Relaxed structures: CrAs2Se6

Biaxial strain was applied to CrAs2Se6 in the (0001) plane. Positive strain is tensile. Indices refer to the conventional cell of the ordered crystal (R3). The atoms and the rest of the lattice relaxed, so that the only stress is the imposed one.

CrAs2Se6 (R3), spin-polarized, relaxed in rev-vdW-DF2 (VASP):
{"group": "R3", "cell": {"a": 6.359, "c": 19.923}, "sites": [["As", "3a", 0, 0, 0.6071], ["As", "3a", 0, 0, 0.7292], ["Cr", "3a", 0, 0, 0.9994], ["Se", "9b", 0.0063, 0.2837, 0.9126], ["Se", "9b", 0.0112, 0.7271, 0.0871]]}

CrAs2Se6 (R3), +0.8% biaxial strain in the (0001) plane, spin-polarized, relaxed in rev-vdW-DF2 (VASP):
{"group": "R3", "cell": {"a": 6.41, "c": 19.846}, "sites": [["As", "3a", 0, 0, 0.2705], ["As", "3a", 0, 0, 0.3929], ["Cr", "3a", 0, 0, 0.0008], ["Se", "9b", 0.0551, 0.3865, 0.7542], ["Se", "9b", 0.0603, 0.6734, 0.5795]]}

CrAs2Se6 (R3), +0.8% biaxial strain in the (0001) plane, spin-polarized, relaxed in r2SCAN+rVV10 (VASP):
{"group": "R3", "cell": {"a": 6.34, "c": 20.09}, "sites": [["As", "3a", 0, 0, 0.2724], ["As", "3a", 0, 0, 0.3924], ["Cr", "3a", 0, 0, 0.0003], ["Se", "9b", 0.0453, 0.3754, 0.7528], ["Se", "9b", 0.048, 0.6729, 0.5806]]}

CrAs2Se6 (R3), +1.6% biaxial strain in the (0001) plane, spin-polarized, relaxed in rev-vdW-DF2 (VASP):
{"group": "R3", "cell": {"a": 6.461, "c": 19.782}, "sites": [["As", "3a", 0, 0, 0.2702], ["As", "3a", 0, 0, 0.393], ["Cr", "3a", 0, 0, 0.0009], ["Se", "9b", 0.0025, 0.2789, 0.0876], ["Se", "9b", 0.0603, 0.6689, 0.5794]]}

CrAs2Se6 (R3), +1.6% biaxial strain in the (0001) plane, spin-polarized, relaxed in r2SCAN+rVV10 (VASP):
{"group": "R3", "cell": {"a": 6.391, "c": 20.018}, "sites": [["As", "3a", 0, 0, 0.6075], ["As", "3a", 0, 0, 0.7277], ["Cr", "3a", 0, 0, 0.9996], ["Se", "9b", 0.0021, 0.7144, 0.0862], ["Se", "9b", 0.0454, 0.378, 0.5804]]}

CrAs2Se6 (R3), +2.4% biaxial strain in the (0001) plane, spin-polarized, relaxed in rev-vdW-DF2 (VASP):
{"group": "R3", "cell": {"a": 6.511, "c": 19.726}, "sites": [["As", "3a", 0, 0, 0.27], ["As", "3a", 0, 0, 0.393], ["Cr", "3a", 0, 0, 0.0011], ["Se", "9b", 0.0022, 0.7292, 0.9126], ["Se", "9b", 0.0069, 0.2794, 0.0878]]}

CrAs2Se6 (R3), +2.4% biaxial strain in the (0001) plane, spin-polarized, relaxed in r2SCAN+rVV10 (VASP):
{"group": "R3", "cell": {"a": 6.441, "c": 19.958}, "sites": [["As", "3a", 0, 0, 0.6074], ["As", "3a", 0, 0, 0.7279], ["Cr", "3a", 0, 0, 0.9995], ["Se", "9b", 0.049, 0.3774, 0.5803], ["Se", "9b", 0.0498, 0.6688, 0.753]]}

CrAs2Se6 (R3), +2.4% biaxial strain in the (0001) plane, other dimensions held, spin-polarized, relaxed in rev-vdW-DF2 (VASP):
{"group": "R3", "cell": {"a": 6.511, "c": 19.923}, "sites": [["As", "3a", 0, 0, 0.2706], ["As", "3a", 0, 0, 0.3925], ["Cr", "3a", 0, 0, 0.0011], ["Se", "9b", 0.003, 0.7303, 0.9132], ["Se", "9b", 0.0073, 0.2791, 0.0872]]}

CrAs2Se6 (R3), +2.4% biaxial strain in the (0001) plane, other dimensions held, spin-polarized, relaxed in r2SCAN+rVV10 (VASP):
{"group": "R3", "cell": {"a": 6.441, "c": 20.172}, "sites": [["As", "3a", 0, 0, 0.608], ["As", "3a", 0, 0, 0.7272], ["Cr", "3a", 0, 0, 0.9996], ["Se", "9b", 0.0502, 0.378, 0.5809], ["Se", "9b", 0.0511, 0.6699, 0.7525]]}
